SnGePb5Si (P222)

This crystal was modelled from SnGeSi6 (P-42m; itself made from GeSi7 by substitution) by replacing 83.3% of the Si by Pb in an ordered pattern.

Structure relaxed by r2SCAN in our DFT code. Relaxed separately: PBEsol (VASP) and the machine-learned potential PET-OMAD-S.

Computing times, on virtual CPUs of a shared Intel Xeon (Granite Rapids) server
Method | k-points | One run
r2SCAN (our DFT code) | 7×7×7 | 4.8 min on 2 CPUs
r2SCAN (GPAW) | 7×7×7 | not given
PBEsol (VASP) | 7×7×7 | not given
PET-OMAD-S | n/a | under 1 s on 1 CPU
One run is the wall time to compute the 8-atom cell from scratch, at fixed geometry with those k-points, plus any analysis of its bands, orbitals and charges, which differs between methods.

The density of states is a broadened average over interpolated bands, and can be 20% or more from the value at the Fermi level itself.

Property | r2SCAN | PBEsol | PET-OMAD-S
Formation energy (eV/atom) | 0.259 | 0.336 | 0.300
Volume per atom (Å³) | 35.48 | 34.92 | 35.06
Bulk modulus (GPa) | n/a | n/a | 37
Density of states within 0.4 eV of E_F (states/eV per atom) | 0.21 | 0.25 | n/a

It has no band gap in r2SCAN.

At 0 K, PET-OMAD-S finds no imaginary vibration in a supercell of 64 atoms. In r2SCAN it is unstable against its elements.

The crystal is orthorhombic (P222). Its primitive cell in fractional coordinates:
a, b, c = 6.638, 6.549, 6.529 Å; α, β, γ = 90°, 90°, 90°
Pb 0.7717 0.2556 0.2502
Pb 0.5 0 0.5
Pb 0.2283 0.2556 0.7498
Pb 0.7717 0.7444 0.7498
Pb 0.2283 0.7444 0.2502
Si 0 0.5 0.5
Ge 0 0 0
Sn 0.5 0.5 0